Relaxed structures: GeSi3C3Sn

Films of GeSi3C3Sn with (11-20) faces were cut to different thicknesses. Each has the bulk's composition, and bare surfaces. Indices refer to the conventional cell of the ordered crystal (R3m). The in-plane lattice was held at the bulk's, and all atoms relaxed.

GeSi3C3Sn (R3m), relaxed in PBEsol:
{"group": "R3m", "cell": {"a": 3.34, "c": 34.318}, "sites": [["C", "3a", 0, 0, 0.2478], ["C", "3a", 0, 0, 0.5096], ["C", "3a", 0, 0, 0.9853], ["Ge", "3a", 0, 0, 0.7523], ["Si", "3a", 0, 0, 0.1929], ["Si", "3a", 0, 0, 0.4549], ["Si", "3a", 0, 0, 0.931], ["Sn", "3a", 0, 0, 0.6763]]}
